Relaxed structures: Zr2ZnSi

Films of Zr2ZnSi with (010) faces were cut to different thicknesses. Each has the bulk's composition, and bare surfaces. Indices refer to the conventional cell of the ordered crystal (Amm2). The in-plane lattice was held at the bulk's, and all atoms relaxed.

Zr2ZnSi (Amm2), relaxed in PBEsol:
{"group": "Amm2", "cell": {"a": 3.755, "b": 3.8, "c": 10.06}, "sites": [["Si", "2b", 0.5, 0, 0.4309], ["Zn", "2a", 0, 0, 0.2774], ["Zr", "2a", 0, 0, 0.9997], ["Zr", "2b", 0.5, 0, 0.7073]]}

Zr2ZnSi (Amm2), relaxed in r2SCAN+D3(BJ):
{"group": "Amm2", "cell": {"a": 3.758, "b": 3.821, "c": 10.088}, "sites": [["Si", "2b", 0.5, 0, 0.4304], ["Zn", "2a", 0, 0, 0.2779], ["Zr", "2a", 0, 0, 0.9996], ["Zr", "2b", 0.5, 0, 0.7075]]}

The (010) surface of Zr2ZnSi (Amm2), 3.8 Å film, relaxed in r2SCAN:
8
Lattice="10.1323 0 0 0 3.775 0 0 0 14.8969" pbc="T T F"
Zn 7.919 0 6.213
Si 9.51 1.888 6.544
Zr 4.951 0 6.619
Zr 2.094 1.888 6.899
Zr 7.16 1.888 7.998
Zr 10.017 0 8.278
Si 4.444 1.888 8.353
Zn 2.853 0 8.684

The (010) surface of Zr2ZnSi (Amm2), 3.8 Å film, relaxed in PBEsol:
8
Lattice="10.0597 0 0 0 3.755 0 0 0 14.8969" pbc="T T F"
Zn 7.85 0 6.164
Si 9.443 1.878 6.475
Zr 4.92 0 6.698
Zr 2.085 1.878 6.939
Zr 7.114 1.878 7.958
Zr 9.95 0 8.199
Si 4.414 1.878 8.422
Zn 2.821 0 8.733

The (010) surface of Zr2ZnSi (Amm2), 3.8 Å film, relaxed in r2SCAN+D3(BJ):
8
Lattice="10.0878 0 0 0 3.7579 0 0 0 14.8969" pbc="T T F"
Zn 7.88 0 6.205
Si 9.472 1.879 6.533
Zr 4.923 0 6.617
Zr 2.091 1.879 6.895
Zr 7.135 1.879 8.002
Zr 9.967 0 8.28
Si 4.428 1.879 8.363
Zn 2.836 0 8.692

The (010) surface of Zr2ZnSi (Amm2), 5.7 Å film, relaxed in r2SCAN:
12
Lattice="10.1323 0 0 0 3.775 0 0 0 16.7939" pbc="T T F"
Zn 7.911 0 6.486
Zr 2.125 1.888 6.542
Si 9.502 1.888 6.509
Zr 4.973 0 6.602
Zr 0.027 0 8.397
Zn 2.77 0 8.397
Si 4.314 1.888 8.397
Zr 7.155 1.888 8.397
Zr 4.973 0 10.192
Zn 7.911 0 10.308
Zr 2.125 1.888 10.251
Si 9.502 1.888 10.285

The (010) surface of Zr2ZnSi (Amm2), 5.7 Å film, relaxed in PBEsol:
12
Lattice="10.0597 0 0 0 3.755 0 0 0 16.7939" pbc="T T F"
Zn 7.844 0 6.508
Zr 4.956 0 6.628
Zr 2.105 1.878 6.574
Si 9.422 1.878 6.555
Zr 0.048 0 8.397
Zn 2.763 0 8.397
Si 4.283 1.878 8.397
Zr 7.086 1.878 8.397
Zr 4.956 0 10.166
Zr 2.105 1.878 10.219
Si 9.422 1.878 10.239
Zn 7.844 0 10.286

The (010) surface of Zr2ZnSi (Amm2), 5.7 Å film, relaxed in r2SCAN+D3(BJ):
12
Lattice="10.0878 0 0 0 3.7579 0 0 0 16.7939" pbc="T T F"
Zn 7.872 0 6.48
Zr 2.12 1.879 6.536
Si 9.462 1.879 6.503
Zr 4.95 0 6.594
Zr 0.022 0 8.397
Zn 2.756 0 8.397
Si 4.298 1.879 8.397
Zr 7.126 1.879 8.397
Zr 4.95 0 10.2
Zn 7.872 0 10.314
Zr 2.12 1.879 10.258
Si 9.462 1.879 10.291

The (010) surface of Zr2ZnSi (Amm2), 7.6 Å film, relaxed in r2SCAN:
16
Lattice="10.1323 0 0 0 3.775 0 0 0 18.6908" pbc="T T F"
Zn 7.951 0 6.369
Si 9.52 1.888 6.513
Zr 4.944 0 6.578
Zr 2.112 1.888 6.622
Zr 7.145 1.888 8.229
Zr 0.026 0 8.417
Si 4.327 1.888 8.408
Zn 2.789 0 8.501
Zn 7.855 0 10.19
Zr 5.092 0 10.273
Si 9.393 1.888 10.283
Zr 2.078 1.888 10.461
Zr 10.011 0 12.113
Zr 7.179 1.888 12.069
Si 4.454 1.888 12.177
Zn 2.885 0 12.322

The (010) surface of Zr2ZnSi (Amm2), 7.6 Å film, relaxed in PBEsol:
16
Lattice="10.0597 0 0 0 3.755 0 0 0 18.6908" pbc="T T F"
Zn 7.879 0 6.39
Si 9.45 1.878 6.531
Zr 4.917 0 6.629
Zr 2.099 1.878 6.673
Zr 7.081 1.878 8.237
Zr 0.037 0 8.407
Si 4.301 1.878 8.442
Zn 2.773 0 8.53
Zn 7.802 0 10.161
Si 9.33 1.878 10.249
Zr 5.067 0 10.284
Zr 2.051 1.878 10.454
Zr 7.129 1.878 12.018
Zr 9.947 0 12.062
Si 4.421 1.878 12.16
Zn 2.849 0 12.301

The (010) surface of Zr2ZnSi (Amm2), 7.6 Å film, relaxed in r2SCAN+D3(BJ):
16
Lattice="10.0878 0 0 0 3.7579 0 0 0 18.6908" pbc="T T F"
Zn 7.911 0 6.368
Si 9.478 1.879 6.513
Zr 4.921 0 6.575
Zr 2.108 1.879 6.617
Zr 7.116 1.879 8.234
Zr 0.025 0 8.416
Si 4.309 1.879 8.411
Zn 2.776 0 8.501
Zn 7.82 0 10.19
Zr 5.069 0 10.274
Si 9.353 1.879 10.28
Zr 2.072 1.879 10.457
Zr 9.965 0 12.116
Zr 7.152 1.879 12.074
Si 4.434 1.879 12.178
Zn 2.867 0 12.322

The (010) surface of Zr2ZnSi (Amm2), 9.5 Å film, relaxed in r2SCAN:
20
Lattice="10.1323 0 0 0 3.775 0 0 0 20.5877" pbc="T T F"
Zn 7.946 0 6.402
Si 9.518 1.888 6.524
Zr 4.976 0 6.551
Zr 2.12 1.888 6.566
Zr 7.165 1.888 8.28
Zr 0.009 0 8.414
Zn 2.803 0 8.393
Si 4.344 1.888 8.385
Zr 5.054 0 10.294
Zn 7.837 0 10.294
Zr 2.075 1.888 10.294
Si 9.373 1.888 10.294
Zr 0.009 0 12.174
Zn 2.803 0 12.195
Si 4.344 1.888 12.203
Zr 7.165 1.888 12.308
Zr 4.976 0 14.037
Zr 2.12 1.888 14.022
Si 9.518 1.888 14.064
Zn 7.946 0 14.186

The (010) surface of Zr2ZnSi (Amm2), 9.5 Å film, relaxed in PBEsol:
20
Lattice="10.0597 0 0 0 3.755 0 0 0 20.5877" pbc="T T F"
Zn 7.882 0 6.444
Zr 4.959 0 6.614
Zr 2.104 1.878 6.619
Si 9.452 1.878 6.568
Zr 7.1 1.878 8.305
Zr 0.018 0 8.433
Zn 2.782 0 8.423
Si 4.312 1.878 8.419
Zr 5.029 0 10.294
Zn 7.778 0 10.294
Zr 2.041 1.878 10.294
Si 9.306 1.878 10.294
Zr 0.018 0 12.154
Zn 2.782 0 12.165
Si 4.312 1.878 12.168
Zr 7.1 1.878 12.283
Zr 4.959 0 13.974
Zr 2.104 1.878 13.969
Si 9.452 1.878 14.02
Zn 7.882 0 14.144

The (010) surface of Zr2ZnSi (Amm2), 9.5 Å film, relaxed in r2SCAN+D3(BJ):
20
Lattice="10.0878 0 0 0 3.7579 0 0 0 20.5877" pbc="T T F"
Zn 7.908 0 6.408
Si 9.476 1.879 6.53
Zr 4.955 0 6.553
Zr 2.116 1.879 6.566
Zr 7.133 1.879 8.288
Zr 0.009 0 8.419
Zn 2.79 0 8.399
Si 4.326 1.879 8.392
Zr 5.032 0 10.294
Zn 7.802 0 10.294
Zr 2.065 1.879 10.294
Si 9.332 1.879 10.294
Zr 0.009 0 12.169
Zn 2.79 0 12.189
Si 4.326 1.879 12.196
Zr 7.133 1.879 12.299
Zr 4.955 0 14.035
Zr 2.116 1.879 14.022
Si 9.476 1.879 14.058
Zn 7.908 0 14.18
